Relaxed structures from a DFT study of C on O's site in Pb2ZrTiO6 (R3m)

They can include metastable forms and reference structures, such as a clean host or a free molecule. Learned potentials proposed many of the starting structures, and made any amorphous part.

A periodic cell (CO35Pb12Ti6Zr6, charge +6), relaxed in r2SCAN:
60
Lattice="5.7339 -6.621 -4.7477 -2.867 8.2762 -4.7477 5.7339 6.621 4.7477" pbc="T T T"
O 4.13 2.539 -7.606
Ti 2.916 1.647 -6.296
O 2.741 3.332 -5.358
O 4.172 5.964 -5.414
O 5.845 -1.696 -5.222
O 4.28 0.929 -5.155
O 7.06 5.769 -5.245
Pb 6.047 3.204 -5.147
O 1.287 5.8 -5.147
Pb 0.207 3.39 -4.895
Pb 2.446 7.963 -4.809
Zr 5.604 -0.08 -4.099
Zr 2.993 4.9 -3.971
Zr 8.611 4.995 -3.834
O 7.09 3.844 -2.87
O 4.389 3.875 -2.902
O 1.423 4.067 -2.871
O 4.208 9.006 -2.868
O 4.206 -0.898 -2.795
O 8.589 6.686 -2.767
O 7.14 8.92 -2.811
Pb 0.149 6.38 -2.702
O 2.742 6.595 -2.738
O 1.391 9.04 -2.714
Pb 5.85 -3.457 -2.572
Pb 2.736 1.751 -2.536
Pb 5.878 6.816 -2.463
O 6.533 0.759 -2.332
Ti 2.951 8.302 -1.667
Ti 8.696 -1.812 -1.586
Ti 5.641 3.457 -1.585
Ti 2.842 -1.654 -1.524
Ti -0.029 3.234 -1.491
C 7.265 1.02 -1.316
O 8.15 0.2 -0.837
O 7.119 2.152 -0.698
O 1.41 2.403 -0.576
O 4.351 2.372 -0.633
O 2.758 -0.059 -0.455
O 10.069 2.485 -0.462
O 5.728 4.893 -0.523
O 4.269 7.395 -0.545
O 7.189 7.367 -0.52
O 2.829 9.889 -0.526
O 4.204 12.42 -0.543
Pb 2.904 5.194 -0.418
O 1.487 7.444 -0.293
Pb 0.228 0.022 -0.136
Pb 8.528 5.089 -0.084
Zr 2.917 1.715 0.798
Zr 8.717 1.7 0.92
Zr 5.716 6.602 0.888
Pb 3.217 8.504 1.547
O 8.45 3.359 1.933
O 2.649 3.479 1.882
O 7.172 5.685 1.922
O 4 5.819 1.873
O 5.734 8.352 1.905
O 4.407 10.742 1.927
Pb 5.947 3.294 2.281

A periodic cell (CO77Pb26Ti13Zr13, charge +6), relaxed in r2SCAN:
130
Lattice="11.4679 -3.3105 4.7477 8.6009 1.6552 -9.4954 2.867 8.2762 9.4954" pbc="T T T"
O 9.952 2.483 -7.602
Ti 8.608 1.617 -6.205
O 7.19 0.804 -5.262
O 10.059 0.845 -5.286
O 12.928 0.803 -5.283
O 15.727 0.793 -5.259
O 8.553 3.307 -5.313
Pb 11.527 3.318 -4.79
Zr 11.495 0.014 -3.875
Zr 8.672 4.978 -3.901
Zr 17.208 0.023 -3.843
O 12.97 -1.071 -2.904
O 15.644 -1.036 -2.889
O 5.645 1.731 -2.891
O 7.129 4.031 -2.856
O 10.122 4.052 -2.865
O 18.704 -0.877 -2.84
O 11.443 1.719 -2.815
O 17.152 1.747 -2.822
O 12.879 4.027 -2.848
Pb 8.747 1.727 -2.483
Pb 14.445 1.921 -2.492
Pb 11.592 6.729 -2.436
Ti 14.214 -1.443 -1.569
Ti 5.78 3.299 -1.526
Ti 11.546 3.309 -1.518
Ti 17.268 3.341 -1.493
O 4.311 2.437 -0.579
O 7.122 2.355 -0.594
O 10.01 2.517 -0.558
O 15.714 2.544 -0.556
O 2.791 0.002 -0.549
O 8.611 -0.018 -0.524
O 14.32 -0.026 -0.508
O 18.531 2.437 -0.453
O 12.862 2.476 -0.503
O 11.366 4.967 -0.547
O 17.147 4.955 -0.515
O 10.021 7.492 -0.538
O 12.894 7.455 -0.516
Pb 8.873 5.019 -0.348
Pb 5.819 0.096 -0.068
Pb 17.378 0.099 -0.081
Pb 14.51 4.998 -0.106
Pb 11.471 0.176 -0.02
Zr 2.913 1.645 0.881
Zr 8.594 1.712 0.851
Zr 14.435 1.686 0.908
Zr 11.56 6.581 0.867
Pb 9.088 8.493 1.591
O 8.406 3.541 1.82
O 9.746 5.866 1.831
O 11.433 -1.515 1.923
O 4.412 0.782 1.91
O 7.119 0.758 1.907
O 10.075 0.81 1.894
O 15.877 0.777 1.934
O 12.802 0.859 1.899
O 2.871 3.422 1.874
O 14.268 3.41 1.94
O 20.002 3.38 1.927
O 12.951 5.72 1.945
O 18.626 5.667 1.942
O 15.671 5.755 1.888
O 11.482 8.376 1.875
Pb 17.491 3.477 2.055
Pb 11.768 3.235 2.231
Pb 14.459 -1.614 2.299
Pb 8.701 -1.454 2.268
Pb 5.647 3.294 2.289
Pb 14.39 8.324 2.291
Ti 5.751 0.038 3.241
Ti 8.705 4.811 3.15
Ti 14.346 5.017 3.222
Ti 20.114 5.037 3.163
Ti 11.492 0.02 3.262
C 7.274 7.645 3.374
O 8.152 6.832 3.879
O 7.098 4.297 4.09
O 12.902 -0.783 4.214
O 9.987 -0.735 4.216
O 5.737 1.669 4.194
O 11.486 1.683 4.197
O 4.235 4.119 4.235
O 9.969 4.205 4.241
O 12.886 4.175 4.203
O 20.029 6.614 4.219
O 14.24 6.654 4.168
O 17.301 1.551 4.322
O 18.669 4.122 4.259
O 15.743 4.228 4.305
Pb 17.349 6.867 4.427
Pb 8.69 1.589 4.722
Pb 14.254 1.588 4.673
Pb 11.666 6.598 4.654
Pb 5.318 6.425 4.759
Zr 17.088 3.24 5.328
Zr 5.797 3.331 5.59
Zr 11.492 3.306 5.626
Zr 8.696 8.298 5.692
O 7.234 2.407 6.629
O 13.041 2.469 6.609
O 7.065 7.416 6.636
O 12.806 7.396 6.617
O 9.947 2.441 6.672
O 15.792 2.431 6.69
O 5.641 5.026 6.698
O 11.512 5.04 6.653
O 10.061 7.283 6.657
O 4.257 7.355 6.7
Pb 11.559 -0.155 7.004
Pb 14.23 4.94 7.021
O 18.066 4.06 7.077
Pb 8.721 4.998 7.063
Ti 14.311 1.651 7.961
Ti 5.825 6.642 7.962
Ti 11.497 6.659 7.999
O 18.583 5.469 8.729
O 12.852 0.822 8.88
O 10.068 5.746 8.949
O 15.839 5.708 8.88
O 7.169 5.789 8.94
O 12.899 5.758 8.92
O 14.282 3.283 8.968
Pb 3.143 8.282 9.329
Pb 11.6 3.405 9.359
Zr 8.628 5.038 10.362
Zr 14.352 5.077 10.357
O 12.768 4.125 11.341
O 8.591 6.705 11.455

A periodic cell (CO35Pb12Ti6Zr6, charge +6), relaxed in HSE06:
60
Lattice="5.7339 -6.621 -4.7477 -2.867 8.2762 -4.7477 5.7339 6.621 4.7477" pbc="T T T"
O 4.189 2.37 -7.57
Ti 2.864 1.699 -6.207
O 1.992 6.169 -5.717
O 4.151 5.975 -5.405
O 7.155 5.831 -5.28
O 2.694 3.292 -5.244
O 5.559 -1.728 -5.11
O 4.128 0.782 -5.144
Pb 5.99 3.308 -4.971
Zr 5.712 0.132 -4.119
Zr 8.667 4.946 -3.867
Zr 2.835 4.905 -3.815
Pb 5.442 -3.703 -3.135
O 3.096 -3.086 -2.891
O 6.978 4.149 -2.871
O 1.206 4.223 -2.866
O 7.193 9.093 -2.897
O 1.628 -0.804 -2.828
O 5.58 1.692 -2.772
O 2.672 6.747 -2.83
O 8.441 6.69 -2.838
O 1.374 9.178 -2.818
O 4.211 4.111 -2.743
Pb 0.159 6.878 -2.701
O 4.144 9.213 -2.74
Pb 8.929 1.672 -2.62
Pb 5.946 6.565 -2.549
Pb 2.846 11.346 -2.507
O 6.321 -1.092 -2.366
Pb 2.919 1.735 -2.443
Ti 2.655 -1.664 -1.591
Ti 8.871 -1.616 -1.579
Ti 5.785 3.303 -1.616
Ti 0.02 3.412 -1.576
Ti 2.955 8.219 -1.553
C 6.057 -1.815 -1.355
O 3.055 -0.078 -0.606
O 8.578 -0.012 -0.588
O 1.359 2.486 -0.588
O 5.612 5.012 -0.57
O 7.03 7.54 -0.602
O 10.014 2.473 -0.509
O 4.241 2.557 -0.483
O 7.096 2.612 -0.49
O 1.328 7.527 -0.528
O 4.199 7.487 -0.5
O 2.689 9.947 -0.522
O 4.388 12.403 -0.488
Pb 8.676 4.741 -0.408
Pb 3.211 4.92 -0.337
Pb 5.839 9.702 -0.241
Pb 5.474 0.47 -0.058
Pb 2.83 14.828 -0.029
Zr 8.501 1.562 0.739
Zr 5.838 6.595 0.833
Zr 2.727 1.823 0.892
O 5.628 8.395 1.824
O 2.805 3.523 1.925
O 4.146 5.857 1.861
O 4.198 10.671 2.088

A periodic cell (CO35Pb12Ti6Zr6, charge +5, net moment 1 μB), relaxed in HSE06:
60
Lattice="5.7339 -6.621 -4.7477 -2.867 8.2762 -4.7477 5.7339 6.621 4.7477" pbc="T T T"
O 4.171 2.506 -7.545
Pb 2.538 4.758 -7.11
Ti 2.887 1.638 -6.242
O 4.206 5.823 -5.454
O 4.255 0.713 -5.258
O 7.034 5.714 -5.271
O 2.748 3.188 -5.154
O 1.228 5.804 -5.109
Pb 0.126 3.48 -5.001
Pb 5.896 3.402 -4.786
Pb -2.716 8.26 -4.758
O 6.465 -1.805 -4.481
C 6.989 -2.959 -4.069
Zr 5.61 0.103 -3.987
Zr 2.95 5.006 -3.94
Zr 8.664 5.023 -3.852
O 4.37 4.006 -2.861
O 8.499 6.75 -2.857
O 4.168 9.086 -2.854
O 4.23 -0.911 -2.757
O 5.841 1.615 -2.787
O 7.138 4.009 -2.841
O 2.813 6.685 -2.833
O 1.394 4.116 -2.727
Pb 0.347 6.715 -2.685
O 1.432 9.032 -2.734
O 7.128 9.035 -2.734
Pb 2.991 1.925 -2.605
Pb 8.443 1.855 -2.532
Pb 5.912 6.827 -2.467
Ti -0.1 3.189 -1.746
Ti 2.895 -1.546 -1.521
Ti 2.936 8.399 -1.472
Ti 8.701 -1.629 -1.437
Ti 5.736 3.333 -1.439
O 8.432 -0.042 -0.568
Pb 3.135 5.317 -0.585
O 2.698 0.042 -0.465
O 4.301 2.457 -0.548
O 7.143 2.491 -0.517
O 10.055 2.564 -0.488
O 5.746 4.927 -0.497
O 7.195 7.339 -0.512
O 1.5 7.373 -0.48
O 4.324 7.467 -0.546
O 2.866 9.917 -0.468
O 4.206 12.474 -0.528
O 1.327 2.723 -0.286
Pb 5.903 0.044 -0.084
Pb 8.421 5.078 -0.087
Zr 8.634 1.7 0.813
Zr 2.963 1.577 0.852
Zr 5.674 6.613 0.913
O 2.367 3.667 1.463
O 7.171 5.68 1.907
O 4.054 5.762 1.89
O 8.476 3.345 2.014
O 5.795 8.341 2.016
O 4.401 10.782 2.014
Pb 6.016 3.394 2.249

A periodic cell (CO35Pb12Ti6Zr6, charge +4), relaxed in HSE06:
60
Lattice="5.7339 -6.621 -4.7477 -2.867 8.2762 -4.7477 5.7339 6.621 4.7477" pbc="T T T"
O 4.122 2.467 -7.586
Ti 2.834 1.614 -6.239
O 4.029 6.092 -5.595
O 5.753 -1.621 -5.259
O 2.747 3.355 -5.324
O 4.133 0.835 -5.163
O 7.053 5.686 -5.19
O 1.238 5.868 -5.175
Pb 5.916 3.424 -4.875
Pb 8.524 8.251 -4.748
Zr 5.713 0.188 -4.202
Zr 2.815 4.945 -3.956
Zr 8.623 4.961 -3.86
O 1.757 -0.724 -2.936
O 0.13 1.785 -2.879
O 7.133 4.047 -2.86
O 4.425 4.245 -2.91
O 2.741 6.78 -2.87
O 7.174 9.11 -2.894
O 5.749 1.743 -2.841
O 1.382 4.248 -2.798
O 8.482 6.731 -2.83
O 1.44 9.225 -2.826
O 4.146 9.151 -2.793
Pb 5.369 -3.705 -2.698
Pb 0.184 6.409 -2.71
Pb 2.662 1.603 -2.481
Pb 8.64 1.781 -2.483
Pb 5.803 6.496 -2.502
Pb 2.76 11.274 -2.533
O 5.832 -1.058 -2.441
C 6.907 -1.425 -1.886
Ti 8.949 -1.568 -1.643
Ti 5.674 3.241 -1.622
Ti -0.056 3.362 -1.476
Ti 2.965 8.22 -1.487
Ti 2.696 -1.743 -1.434
O 8.698 0.029 -0.581
O 2.931 0.057 -0.596
O 1.46 2.592 -0.566
O 7.188 2.577 -0.566
O 5.851 5.019 -0.593
O 7.09 7.562 -0.592
O 10.058 2.52 -0.544
O 4.292 2.651 -0.546
O 1.461 7.498 -0.492
O 4.307 7.5 -0.53
O 2.813 9.931 -0.534
O 4.189 12.52 -0.531
Pb 2.947 4.7 -0.341
Pb 8.366 4.767 -0.221
Pb 5.769 9.783 -0.113
Pb 5.401 0.109 0.027
Zr 8.465 1.574 0.798
Zr 5.825 6.609 0.833
Zr 2.722 1.69 0.904
O 2.912 3.513 1.831
O 8.686 3.482 1.88
O 4.278 5.844 1.889
O 4.406 10.722 1.923

A periodic cell (CO35Pb12Ti6Zr6, charge +3, net moment 1 μB), relaxed in HSE06:
60
Lattice="5.7339 -6.621 -4.7477 -2.867 8.2762 -4.7477 5.7339 6.621 4.7477" pbc="T T T"
O 4.138 2.433 -7.568
Ti 2.833 1.62 -6.236
O 4.001 6.113 -5.635
O 5.79 -1.616 -5.27
O 2.775 3.349 -5.317
O 7.054 5.667 -5.181
O 4.125 0.81 -5.149
O 1.225 5.842 -5.142
Pb 5.94 3.449 -4.888
Pb 8.378 8.217 -4.775
Zr 5.718 0.193 -4.2
Zr 2.841 4.959 -3.969
Zr 8.614 4.97 -3.866
O 3.013 -3.096 -2.862
O 1.713 -0.735 -2.926
O 4.448 4.241 -2.931
O 2.768 6.768 -2.874
O 5.779 1.739 -2.839
O 7.14 4.054 -2.842
O 1.403 4.225 -2.821
O 8.443 6.729 -2.82
O 7.193 9.141 -2.842
O 1.456 9.169 -2.844
O 4.153 9.155 -2.779
Pb 5.439 -3.71 -2.718
Pb 0.222 6.397 -2.717
O 5.712 -1.059 -2.46
Pb 2.656 1.597 -2.492
Pb 5.8 6.512 -2.499
Pb 2.633 11.315 -2.513
Pb 8.658 1.741 -2.434
C 6.846 -1.366 -1.95
Ti 8.83 -1.565 -1.678
Ti 5.688 3.239 -1.634
Ti -0.044 3.372 -1.476
Ti 2.965 8.23 -1.485
Ti 2.706 -1.752 -1.429
O 2.984 0.041 -0.634
O 1.465 2.566 -0.573
O 4.308 2.62 -0.58
O 5.826 5.022 -0.587
O 7.09 7.558 -0.574
O 8.794 0.111 -0.482
O 7.19 2.594 -0.539
O 10.08 2.562 -0.52
O 1.472 7.489 -0.503
O 4.318 7.515 -0.539
O 2.791 9.923 -0.53
O 4.199 12.513 -0.524
Pb 2.975 4.675 -0.296
Pb 8.349 4.792 -0.21
Pb 5.781 9.804 -0.097
Pb 5.476 0.133 0.029
Zr 8.468 1.621 0.847
Zr 5.786 6.612 0.841
Zr 2.716 1.609 0.868
O 3.009 3.397 1.792
O 4.166 5.897 1.812
O 5.84 8.404 1.88
O 4.423 10.74 1.918

A periodic cell (CO35Pb12Ti6Zr6, charge +2, net moment 2 μB), relaxed in HSE06:
60
Lattice="5.7339 -6.621 -4.7477 -2.867 8.2762 -4.7477 5.7339 6.621 4.7477" pbc="T T T"
O 4.19 2.499 -7.573
Ti 2.955 1.63 -6.2
O 5.608 -1.638 -5.37
O 2.778 3.282 -5.27
O 7.155 5.69 -5.299
O 1.384 5.808 -5.296
O 4.26 0.824 -5.19
O 4.337 5.85 -5.232
Pb 5.739 -6.446 -4.753
Pb 2.941 -1.588 -4.791
Pb 5.9 3.216 -4.776
Pb 0.094 3.312 -4.755
Zr 2.961 4.977 -3.972
Zr 5.801 -0.103 -3.926
Zr 8.635 5.012 -3.848
C 7.385 -1.731 -3.165
O 4.223 -0.865 -2.85
O 1.302 4.144 -2.857
O 5.709 1.634 -2.829
O 4.294 4.018 -2.811
O 7.079 4.04 -2.849
O 2.711 6.685 -2.84
O 8.537 6.716 -2.792
O 4.173 9.029 -2.842
O 7.186 9.053 -2.845
O 1.438 9.165 -2.825
Pb 3.162 1.725 -2.563
Pb 5.412 -3.453 -2.479
Pb 8.823 1.855 -2.515
Pb 0.22 6.594 -2.522
Pb 5.942 6.777 -2.423
Ti 2.864 -1.612 -1.468
Ti 0.069 3.33 -1.509
Ti 5.81 3.309 -1.487
Ti 2.89 8.364 -1.485
Ti 8.713 -1.583 -1.336
O 5.675 4.95 -0.558
Pb 3.187 5.164 -0.606
O 2.864 0.009 -0.48
O 8.581 -0.005 -0.496
O 1.352 2.455 -0.547
O 4.278 2.514 -0.531
O 7.119 2.495 -0.503
O 10.027 2.461 -0.534
O 4.224 7.388 -0.549
O 7.166 7.441 -0.523
O 1.401 7.459 -0.547
O 2.833 9.885 -0.492
O 4.3 12.421 -0.533
Pb 5.725 0.02 0.005
Zr 2.842 1.639 0.777
Zr 8.551 1.679 0.867
Zr 5.744 6.613 0.932
O 2.353 3.793 1.694
O 8.597 3.396 1.926
O 7.223 5.688 1.925
O 5.648 8.37 1.889
O 4.292 10.619 1.905
O 4.253 5.691 1.97
Pb 5.878 3.466 2.298

A periodic cell (CO35Pb12Ti6Zr6, charge +1, net moment 1 μB), relaxed in HSE06:
60
Lattice="5.7339 -6.621 -4.7477 -2.867 8.2762 -4.7477 5.7339 6.621 4.7477" pbc="T T T"
O 4.222 2.474 -7.605
Ti 2.93 1.635 -6.187
O 5.632 -1.63 -5.433
O 4.327 0.827 -5.251
O 2.841 3.274 -5.296
O 7.218 5.655 -5.332
O 1.412 5.809 -5.293
O 4.36 5.845 -5.151
Pb 2.889 -1.592 -4.758
Pb 5.724 -6.501 -4.744
Pb 5.777 3.203 -4.696
Pb 0.008 3.338 -4.742
Zr 5.831 -0.148 -3.869
Zr 2.91 4.984 -3.939
Zr 8.596 5.002 -3.873
C 7.459 -1.666 -3.067
O 4.338 3.949 -2.864
O 1.39 4.039 -2.865
O 4.197 8.991 -2.853
O 7.202 9.031 -2.868
O 4.272 -0.924 -2.848
O 5.875 1.598 -2.841
O 7.111 4.037 -2.849
O 2.754 6.669 -2.839
O 8.603 6.715 -2.834
O 1.447 9.146 -2.814
Pb 5.419 -3.398 -2.491
Pb 2.89 1.835 -2.495
Pb 8.622 1.83 -2.459
Pb 0.049 6.702 -2.46
Pb 5.854 6.743 -2.406
Ti 2.86 -1.586 -1.456
Ti -0.011 3.333 -1.515
Ti 5.753 3.324 -1.462
Ti 2.869 8.379 -1.513
Ti 8.619 -1.6 -1.341
O 8.562 0.054 -0.552
O 1.397 2.451 -0.59
O 5.73 4.943 -0.577
O 1.475 7.376 -0.553
O 4.27 7.375 -0.571
O 7.205 7.421 -0.553
O 4.32 12.427 -0.555
O 2.874 0.018 -0.482
O 4.311 2.481 -0.531
O 7.154 2.51 -0.523
O 10.05 2.49 -0.535
Pb 2.969 5.273 -0.516
O 2.906 9.853 -0.492
Pb 5.661 0.031 0
Zr 2.819 1.722 0.826
Zr 8.541 1.669 0.879
Zr 5.715 6.627 0.914
O 2.42 3.761 1.745
O 4.357 10.64 1.849
O 8.639 3.391 1.914
O 7.256 5.701 1.898
O 5.718 8.368 1.867
O 4.328 5.679 1.96
Pb 5.776 3.554 2.316

A periodic cell (CO35Pb12Ti6Zr6), relaxed in HSE06:
60
Lattice="5.7339 -6.621 -4.7477 -2.867 8.2762 -4.7477 5.7339 6.621 4.7477" pbc="T T T"
O 4.247 2.438 -7.597
Ti 2.907 1.657 -6.181
O 5.66 -1.662 -5.429
O 4.316 0.771 -5.268
O 7.195 5.589 -5.344
O 1.461 5.843 -5.295
O 2.846 3.207 -5.232
O 4.451 5.646 -5.152
Pb 2.858 -1.526 -4.776
Pb 0.003 3.332 -4.756
Pb 5.717 3.417 -4.774
Pb 5.752 -6.51 -4.73
Zr 5.845 -0.141 -3.854
Zr 2.892 5.024 -3.911
Zr 8.6 4.985 -3.886
C 7.387 -1.602 -3.05
O 4.221 -0.935 -2.861
O 4.363 3.917 -2.86
O 1.417 4.032 -2.865
O 7.117 3.995 -2.868
O 2.835 6.704 -2.858
O 7.188 8.941 -2.858
O 4.23 9.006 -2.857
O 5.947 1.519 -2.755
O 8.649 6.677 -2.849
O 1.459 9.175 -2.824
Pb 5.544 -3.198 -2.499
Pb 8.46 1.8 -2.478
Pb 2.828 1.872 -2.529
Pb -0.05 6.75 -2.442
Pb 5.781 6.804 -2.42
Ti 2.874 -1.562 -1.462
Ti -0.048 3.322 -1.527
Ti 5.734 3.337 -1.464
Ti 2.85 8.376 -1.533
Ti 8.615 -1.591 -1.412
O 8.508 0.009 -0.551
O 1.404 2.43 -0.604
O 5.764 4.913 -0.551
O 1.476 7.392 -0.593
O 4.282 7.383 -0.56
O 7.209 7.377 -0.554
O 4.325 12.428 -0.552
O 2.864 0.015 -0.473
O 4.343 2.443 -0.517
O 7.175 2.491 -0.527
O 10.081 2.451 -0.524
O 2.954 9.853 -0.513
Pb 2.868 5.267 -0.393
Pb 5.664 0.148 -0.039
Zr 2.81 1.772 0.827
Zr 8.593 1.701 0.888
Zr 5.7 6.62 0.907
O 2.413 3.75 1.698
O 5.782 8.366 1.842
O 4.378 10.634 1.845
O 8.594 3.386 1.93
O 7.256 5.717 1.902
O 4.366 5.653 2.004
Pb 5.835 3.523 2.31

A periodic cell (CO35Pb12Ti6Zr6, charge -1, net moment 1 μB), relaxed in HSE06:
60
Lattice="5.7339 -6.621 -4.7477 -2.867 8.2762 -4.7477 5.7339 6.621 4.7477" pbc="T T T"
O 4.27 2.399 -7.57
Ti 2.815 1.731 -6.256
O 4.256 0.745 -5.406
O 1.559 5.84 -5.355
O 5.816 -1.657 -5.349
O 7.364 5.761 -5.326
O 2.938 3.204 -5.203
O 4.499 5.661 -5.158
Pb 5.595 3.387 -4.775
Pb 8.47 8.185 -4.801
Zr 5.616 0.063 -3.997
Zr 8.556 4.87 -3.868
Zr 2.847 5.035 -3.881
O 4.227 -0.931 -2.927
O 5.74 1.731 -2.903
O 1.416 4.063 -2.889
O 8.708 6.665 -2.932
O 4.335 8.967 -2.865
O 1.602 9.101 -2.88
C 7.247 -0.899 -2.757
O 4.337 4.017 -2.791
O 7.063 4.069 -2.844
O 2.926 6.699 -2.806
O 7.236 8.959 -2.839
Pb 5.743 -2.939 -2.556
Pb 8.316 1.385 -2.557
Pb -0.286 6.601 -2.606
Pb 2.763 1.871 -2.482
Pb 5.603 6.863 -2.493
Ti 2.838 -1.63 -1.499
Ti -0.059 3.304 -1.495
Ti 5.707 3.345 -1.484
Ti 2.818 8.28 -1.505
Ti 8.631 -1.673 -1.427
O 7.167 2.326 -0.591
O 1.543 2.587 -0.553
O 7.22 7.368 -0.557
O 2.992 9.904 -0.558
O 8.774 -0.086 -0.454
O 2.936 -0.032 -0.518
O 4.393 2.391 -0.535
O 10.166 2.488 -0.458
O 4.318 7.42 -0.541
O 1.482 7.505 -0.533
O 4.488 12.377 -0.46
O 5.801 4.85 -0.448
Pb 5.649 0.173 -0.073
Pb 2.686 4.994 -0.063
Pb 8.457 5.078 -0.048
Pb 5.67 10.009 -0.043
Zr 2.822 1.643 0.873
Zr 8.62 1.725 0.86
Zr 5.704 6.652 0.889
O 3.023 3.363 1.914
O 8.588 3.394 1.903
O 7.269 5.744 1.916
O 5.826 8.378 1.914
O 4.457 10.749 1.903
O 4.315 5.726 1.957
Pb 5.574 3.359 2.222

A periodic cell (CO35Pb12Ti6Zr6, charge -2), relaxed in HSE06:
60
Lattice="5.7339 -6.621 -4.7477 -2.867 8.2762 -4.7477 5.7339 6.621 4.7477" pbc="T T T"
O 4.289 2.395 -7.526
Ti 2.829 1.735 -6.261
O 5.775 -1.656 -5.373
O 4.234 0.723 -5.393
O 1.557 5.854 -5.356
O 7.367 5.784 -5.302
O 2.926 3.197 -5.194
O 4.478 5.644 -5.179
Pb 8.396 8.118 -4.853
Pb 5.601 3.421 -4.8
Zr 5.651 0.066 -3.954
Zr 8.551 4.869 -3.872
Zr 2.851 5.048 -3.881
O 4.211 -0.928 -2.936
O 5.712 1.761 -2.913
O 1.416 4.053 -2.904
O 8.708 6.659 -2.926
O 4.343 8.967 -2.86
O 1.599 9.089 -2.887
C 7.249 -0.892 -2.786
O 4.348 4.039 -2.809
O 7.065 4.069 -2.842
O 2.938 6.711 -2.819
O 7.237 8.959 -2.84
Pb -0.287 6.6 -2.569
Pb 5.755 -2.891 -2.541
Pb 8.289 1.367 -2.526
Pb 2.75 1.887 -2.476
Pb 5.597 6.877 -2.5
Ti 2.825 -1.628 -1.505
Ti 8.557 -1.648 -1.523
Ti -0.066 3.3 -1.489
Ti 5.689 3.357 -1.494
Ti 2.801 8.285 -1.528
O 7.149 2.304 -0.595
O 7.209 7.367 -0.562
O 1.454 7.512 -0.565
O 2.967 9.907 -0.57
O 8.799 -0.067 -0.461
O 2.934 -0.028 -0.525
O 4.383 2.389 -0.546
O 10.142 2.501 -0.469
O 1.508 2.562 -0.537
O 5.821 4.851 -0.452
O 4.318 7.437 -0.538
O 4.48 12.38 -0.47
Pb 5.657 0.182 -0.128
Pb 8.485 5.112 -0.058
Pb 2.666 5.027 -0.002
Pb 5.673 9.995 -0.033
Zr 2.81 1.622 0.871
Zr 8.622 1.73 0.864
Zr 5.708 6.648 0.871
O 8.59 3.397 1.905
O 7.274 5.755 1.911
O 5.826 8.373 1.904
O 4.458 10.735 1.885
O 3.061 3.317 1.954
O 4.352 5.707 1.974
Pb 5.542 3.365 2.236

A periodic cell (CO35Pb12Ti6Zr6, charge +5, net moment 1 μB), relaxed in HSE06:
60
Lattice="5.7339 -6.621 -4.7477 -2.867 8.2762 -4.7477 5.7339 6.621 4.7477" pbc="T T T"
O 4.182 2.355 -7.568
Ti 2.861 1.707 -6.208
O 1.979 6.166 -5.705
O 4.133 5.963 -5.375
O 7.171 5.774 -5.254
O 2.706 3.29 -5.238
O 5.602 -1.714 -5.108
O 4.133 0.771 -5.143
Pb 5.98 3.321 -4.927
Pb 8.434 8.165 -4.784
Zr 5.72 0.134 -4.116
Zr 8.658 4.943 -3.868
Zr 2.843 4.902 -3.802
Pb 5.488 -3.699 -3.154
O 3.137 -3.025 -2.898
O 6.989 4.14 -2.865
O 1.203 4.239 -2.874
O 7.201 9.128 -2.873
O 5.621 1.679 -2.779
O 4.249 4.091 -2.787
O 2.68 6.746 -2.841
O 8.416 6.694 -2.841
O 1.391 9.158 -2.838
Pb 0.174 6.825 -2.669
O 4.14 9.226 -2.74
Pb 8.9 1.623 -2.564
Pb 2.916 1.726 -2.458
Pb 5.929 6.563 -2.533
Pb 2.714 11.364 -2.495
O 6.336 -1.109 -2.348
Ti 2.634 -1.66 -1.598
Ti 8.814 -1.652 -1.565
Ti 5.778 3.318 -1.599
Ti 0.011 3.402 -1.588
Ti 2.958 8.229 -1.558
C 6.045 -1.828 -1.332
O 3.076 -0.059 -0.651
O 1.372 2.475 -0.619
O 5.612 5.015 -0.59
O 7.029 7.547 -0.608
O 8.623 0.11 -0.55
O 4.265 2.532 -0.53
O 10.037 2.53 -0.494
O 7.104 2.648 -0.474
O 1.343 7.509 -0.53
O 4.234 7.523 -0.536
O 2.688 9.936 -0.523
O 4.401 12.401 -0.471
Pb 8.68 4.758 -0.417
Pb 3.172 4.87 -0.26
Pb 5.829 9.697 -0.24
Pb 5.524 0.479 -0.059
Zr 8.494 1.607 0.77
Zr 2.718 1.734 0.845
Zr 5.793 6.598 0.837
O 2.872 3.46 1.802
O 4.092 5.923 1.763
O 5.624 8.418 1.822
O 7.308 5.813 1.935
O 4.219 10.715 2.103

A periodic cell (CO35Pb12Ti6Zr6, charge +2), relaxed in HSE06:
60
Lattice="5.7339 -6.621 -4.7477 -2.867 8.2762 -4.7477 5.7339 6.621 4.7477" pbc="T T T"
O 4.187 2.394 -7.619
Pb 2.658 4.683 -7.231
Ti 2.79 1.594 -6.246
O 5.707 -1.629 -5.302
O 2.796 3.29 -5.295
O 7.187 5.569 -5.348
O 1.38 5.815 -5.34
O 4.063 0.745 -5.233
O 4.4 5.756 -5.185
Pb 5.718 3.539 -4.844
Zr 5.737 0.247 -4.21
Zr 2.866 4.968 -3.916
Zr 8.581 4.951 -3.852
O 2.983 -3.105 -2.919
O 1.731 -0.754 -2.907
O 5.613 1.744 -2.866
O 7.047 4.075 -2.891
O 1.273 4.165 -2.874
O 2.664 6.746 -2.92
O 8.396 6.725 -2.87
O 7.233 9.167 -2.889
O 1.525 9.275 -2.866
O 4.334 4.153 -2.81
O 4.237 9.039 -2.8
C 7.165 -0.891 -2.746
Pb 0.198 6.522 -2.673
O 5.925 -0.99 -2.507
Pb 8.79 1.748 -2.491
Pb 2.77 1.706 -2.442
Pb 5.728 6.555 -2.419
Ti 5.665 3.237 -1.555
Ti -0.022 3.388 -1.465
Ti 2.942 8.329 -1.494
Ti 2.718 -1.739 -1.435
Ti 8.637 -1.65 -1.371
O 1.352 7.569 -0.718
O 3.019 0 -0.627
O 1.397 2.464 -0.602
O 7.174 2.538 -0.565
O 10.035 2.476 -0.571
O 5.843 4.966 -0.55
O 7.033 7.543 -0.591
O 8.653 -0.023 -0.498
O 4.295 2.555 -0.539
O 4.193 7.355 -0.525
O 2.946 9.884 -0.514
O 4.293 12.484 -0.458
Pb 8.378 4.811 -0.24
Pb 2.916 5.056 -0.062
Pb 5.56 0.021 -0.012
Pb 11.379 0.058 0.002
Pb 5.762 9.829 -0.03
Zr 2.769 1.694 0.868
Zr 8.507 1.669 0.859
Zr 5.772 6.562 0.914
O 2.805 3.461 1.843
O 5.691 8.362 1.847
O 4.257 5.726 1.922
O 4.308 10.668 1.944
Pb 5.467 3.174 2.217
